Relaxed structures: In2AlN3

One point defect at a time was put into In2AlN3: N vacancy (next to 1 Al); Al-on-In antisite; H interstitial. The perfect cell has 30 atoms. Its lattice was held, and the atoms relaxed.

A neutral N vacancy (next to 1 Al) in In2AlN3 (Imm2), 30-atom cell, relaxed in PBEsol (VASP):
29
Lattice="-5.0391 5.0786 -2.3936 -5.0391 -5.0786 -2.3936 -6.7188 0 4.7871" pbc="T T T"
N -8.415 -0.01 -3.809
In -8.404 -1.675 -2.394
In -8.389 1.679 -2.38
Al -5.046 -4.911 -2.273
N -10.1 -1.561 -1.086
N -6.694 -1.561 -1.098
N -3.275 -1.555 -1.107
N -10.068 1.541 -1.068
N -6.701 1.547 -1.087
N -3.382 1.546 -1.095
In -10.064 -3.429 -0.021
In -6.718 -3.413 0.009
Al -13.451 -0.007 -0.017
Al -10.074 -0.019 -0.005
Al -6.703 -0.013 -0.012
Al -3.362 -0.011 -0.02
In -10.232 3.403 0.039
In -6.758 3.406 0.002
N -11.766 -0.005 0.961
N -8.38 -0.022 0.975
N -5.031 -0.026 0.982
N -1.681 -0.013 0.97
N -11.762 -3.532 1.291
N -8.403 -3.532 1.318
N -8.481 3.523 1.299
In -11.766 1.708 2.332
In -8.238 -1.673 2.428
In -11.714 -1.637 2.379
In -8.42 1.645 2.368

A neutral Al-on-In antisite in In2AlN3 (Imm2), 30-atom cell, relaxed in PBEsol (VASP):
30
Lattice="-5.0391 5.0786 -2.3936 -5.0391 -5.0786 -2.3936 -6.7188 0 4.7871" pbc="T T T"
N -8.429 -0.01 -3.831
In -8.379 -1.66 -2.409
In -8.393 1.682 -2.443
N -3.197 -1.538 -1.201
N -10.069 -1.562 -1.086
N -6.678 -1.565 -1.083
N -10.039 1.536 -1.061
N -6.749 1.532 -1.058
N -3.382 1.561 -1.112
In -10.032 -3.413 0.019
In -6.729 -3.409 0.049
Al -13.446 0.044 0.001
Al -10.047 -0.032 0.02
Al -6.721 -0.032 0.024
Al -3.339 -0.008 -0.047
In -10.128 3.42 0.003
In -6.733 3.418 0.003
N -11.756 0.005 0.974
N -5.008 -0.006 0.978
N -1.696 0.019 1.002
N -8.387 -0.175 1.101
N -11.931 3.54 1.201
N -11.755 -3.528 1.296
N -8.431 3.548 1.321
N -8.393 -3.355 1.455
In -11.707 -1.658 2.374
Al -8.399 -1.654 2.406
In -8.4 1.625 2.368
In -11.801 1.685 2.362
Al -6.761 -0.011 4.749

A neutral H interstitial in In2AlN3 (Imm2), 30-atom cell, relaxed in PBEsol (VASP):
31
Lattice="-5.0391 5.0786 -2.3936 -5.0391 -5.0786 -2.3936 -6.7188 0 4.7871" pbc="T T T"
N -8.359 -0.003 -3.729
In -8.401 -1.666 -2.336
In -5.031 -1.668 -2.341
In -5.046 1.646 -2.344
In -8.394 1.65 -2.33
H -6.717 4.073 -2.084
N -10.057 -1.565 -0.991
N -6.716 -1.58 -1.021
N -3.35 -1.552 -1.004
N -10.078 1.515 -1.021
N -6.718 1.533 -1.005
N -3.38 1.549 -1.004
Al -16.669 0.015 0.026
Al -3.49 0.011 0.028
In -10.068 -3.44 0.059
In -6.712 -3.401 0.088
Al -13.413 -0.024 0.075
Al -10.075 -0.018 0.074
Al -6.743 -0.022 0.06
In -10.079 3.389 0.062
In -6.724 3.334 0.171
N -1.681 -0.169 0.957
N -11.747 -0.013 1.047
N -8.404 -0.014 1.046
N -5.084 -0.025 1.057
N -8.388 -3.57 1.374
N -11.747 -3.53 1.382
N -11.766 3.528 1.388
N -8.425 3.498 1.415
In -8.4 -1.678 2.429
In -8.41 1.618 2.477
